Computed properties of ScMn2Si2 (I4/mmm)

This crystal was built from ErMn2Si2 (I4/mmm) by replacing Er by Sc.

How was it computed?
The geometry is from PBEsol (our DFT code, 420 eV cutoff) under symmetry constraints. Single-point runs followed with MVS (VASP). Values from the hybrid HSE06 (our DFT code) and the machine-learned potential MACE-MPA-0 follow a separate relaxation.

Computing times, on virtual CPUs of a shared AMD EPYC server
Method | k-points | One run
PBEsol (our DFT code) | 10×10×10 | 64 s on 1 CPU
MVS (VASP) | 10×10×10 | not given
r2SCAN (our DFT code) | 10×10×10 | 81 s on 1 CPU
HSE06 (our DFT code) | 8×8×8 | 2.1 min on 16 CPUs
MACE-MPA-0 | n/a | under 1 s on 1 CPU
PBEsol+DMFT (w2dynamics) | 14×14×14 | not given
One run is the wall time to compute the 5-atom cell from scratch, at fixed geometry with those k-points, plus any analysis of its bands, orbitals and charges, which differs between methods. DMFT's k-points and times are for primitive cells, which can have fewer atoms, and one run covers its bands and all the iterations of its loop.

The formation energy's elemental references include antiferromagnetic fcc Mn. HSE06 tends to make a metal's bands too wide and its moments too large, so a GGA is often nearer to measurement. MVS is the meta-GGA “made very simple”, a forerunner of SCAN. The density of states is a broadened average over interpolated bands, and can be 20% or more from the value at the Fermi level itself. The spins were started parallel, and another order may lie lower.

Where are the atoms?
The crystal is tetragonal (I4/mmm). Its primitive cell in POSCAR format:
ScMn2Si2
1.0
0 -3.7272 0
-3.7272 0 0
1.8636 -1.8636 -5.0808
Si Mn Sc
2 2 1
Direct
0.3844 0.6156 0.2311
0.6156 0.3844 0.7689
0.75 0.75 0.5
0.25 0.25 0.5
0 0 0

What does the calculation predict?
Property | PBEsol | HSE06 | MACE-MPA-0 | MVS
Formation energy (eV/atom) | −0.623 | n/a | −0.613 | n/a
Spin moment per atom (μB) | 0.67 | 1.53 | n/a | 0.96
Volume per atom (Å³) | 14.12 | n/a | 14.59 | n/a
Bulk modulus (GPa) | 153 | n/a | 114 | n/a
Density of states at E_F (states/eV per atom) | 0.58 | 0.24 | n/a | 0.60
Shear modulus (GPa) | 53 | n/a | 70 | n/a

It has no band gap in PBEsol, and the states at the Fermi level are mainly Mn d. It has none in HSE06 either. Dynamical mean-field theory (PBEsol+DMFT in w2dynamics; U = 6 eV and J = 0.76 eV on Mn d) describes the paramagnet at 600 K. Such results depend on U and J. The paramagnet is a bad metal, in which d electrons of Mn scatter too strongly to form quasiparticles, so it has no mass enhancement. It has unscreened d moments of up to 1.7 μB.

What is known of its stability?
At 0 K, PBEsol finds no imaginary vibration at the zone centre.